Relaxed structures: Ta2MoReS8

Sheets with different numbers of (100) layers were taken from layered Ta2MoReS8, stacked as in the bulk. Indices refer to the conventional cell of the ordered crystal (Cm). Each sheet stands free in vacuum, and its atoms and in-plane lattice relaxed.

Ta2MoReS8 (Cm), relaxed in PBE+D3(BJ) (VASP):
{"group": "Cm", "cell": {"a": 12.039, "b": 3.221, "c": 11.116, "beta": 98.98}, "sites": [["Mo", "2a", 0.0006, 0, 0.9963], ["Re", "2a", 0.4989, 0, 0.7508], ["S", "2a", 0.1281, 0, 0.852], ["S", "2a", 0.1312, 0.5, 0.6119], ["S", "2a", 0.1319, 0.5, 0.0999], ["S", "2a", 0.1324, 0, 0.3579], ["S", "2a", 0.3655, 0, 0.5674], ["S", "2a", 0.3678, 0.5, 0.3115], ["S", "2a", 0.3696, 0, 0.0556], ["S", "2a", 0.3713, 0.5, 0.8104], ["Ta", "2a", 0.0004, 0.5, 0.2476], ["Ta", "2a", 0.4983, 0.5, 0.5046]]}

A sheet of Ta2MoReS8 (Cm), 1 layer, relaxed in PBE+D3(BJ) (VASP):
12
Lattice="11.1315 0 0 0 3.2282 0 0 0 16.174" pbc="T T F"
S 7.406 0 6.521
S 4.558 1.614 6.512
S 10.275 1.614 6.534
S 1.88 0 6.565
Mo 0.047 0 8.096
Ta 5.505 0 8.096
Re 2.768 1.614 8.096
Ta 8.377 1.614 8.096
S 1.88 0 9.626
S 7.406 0 9.67
S 4.558 1.614 9.679
S 10.275 1.614 9.657

A sheet of Ta2MoReS8 (Cm), 2 layers, relaxed in PBE+D3(BJ) (VASP):
24
Lattice="11.122 0 0 0 3.223 0 0 0 22.12" pbc="T T F"
S 7.408 0 6.5
S 4.546 1.612 6.485
S 10.272 1.612 6.533
S 1.872 0 6.563
Mo 0.047 0 8.103
Ta 5.505 0 8.067
Re 2.769 1.612 8.088
Ta 8.372 1.612 8.087
S 1.886 0 9.623
S 4.57 1.612 9.649
S 7.394 0 9.652
S 10.255 1.612 9.657
S 0.07 0 12.493
S 5.505 0 12.469
S 2.813 1.612 12.516
S 8.34 1.612 12.491
Re 3.706 0 14.042
Mo 0.983 1.612 14.045
Ta 9.311 0 14.059
Ta 6.442 1.612 14.054
S 0.087 0 15.617
S 5.487 0 15.639
S 2.818 1.612 15.573
S 8.336 1.612 15.641
